Relaxed structures: Nb5Te4

In Nb5Te4, one Nb atom in 15 (12-fold site) was replaced by Mo or Ta. All runs used one cell of 27 atoms, in which the atoms and the lattice relaxed.

Mo substituting for Nb (12-fold site) in Nb5Te4 (I4/m), 1 in 15, relaxed in r2SCAN (doubtful: the cells may differ in a second way, such as a distortion that only some of them made, so their differences needn't come from the stated change):
{"group": "I4/m", "cell": {"a": 10.179, "c": 12.471}, "sites": [["Mo", "2a", 0, 0, 0], ["Nb", "4e", 0, 0, 0.3376], ["Nb", "8h", 0.1005, 0.8314, 0.5], ["Nb", "16i", 0.0972, 0.8354, 0.1698], ["Te", "8h", 0.0672, 0.2721, 0], ["Te", "16i", 0.0691, 0.2804, 0.3351]]}

Mo substituting for Nb (12-fold site) in Nb5Te4 (I4/m), 1 in 15, relaxed in PBEsol (doubtful: it relaxed to a cell whose proportions differ from the given one's by over 8%):
{"group": "I4/m", "cell": {"a": 10.233, "c": 10.934}, "sites": [["Mo", "2a", 0, 0, 0], ["Nb", "4e", 0, 0, 0.3341], ["Nb", "8h", 0.1215, 0.8105, 0.5], ["Nb", "16i", 0.1198, 0.8131, 0.1661], ["Te", "8h", 0.0586, 0.2865, 0], ["Te", "16i", 0.0592, 0.287, 0.3335]]}

Ta substituting for Nb (12-fold site) in Nb5Te4 (I4/m), 1 in 15, relaxed in r2SCAN:
{"group": "I4/m", "cell": {"a": 10.371, "c": 11.155}, "sites": [["Nb", "4e", 0, 0, 0.3322], ["Nb", "8h", 0.1173, 0.8136, 0.5], ["Nb", "16i", 0.1171, 0.8141, 0.1642], ["Ta", "2a", 0, 0, 0], ["Te", "8h", 0.0629, 0.2867, 0], ["Te", "16i", 0.0628, 0.2831, 0.3328]]}

Ta substituting for Nb (12-fold site) in Nb5Te4 (I4/m), 1 in 15, relaxed in PBEsol:
{"group": "I4/m", "cell": {"a": 10.284, "c": 10.867}, "sites": [["Nb", "4e", 0, 0, 0.3321], ["Nb", "8h", 0.1215, 0.8108, 0.5], ["Nb", "16i", 0.1216, 0.8108, 0.1648], ["Ta", "2a", 0, 0, 0], ["Te", "8h", 0.059, 0.2887, 0], ["Te", "16i", 0.0588, 0.2855, 0.3328]]}
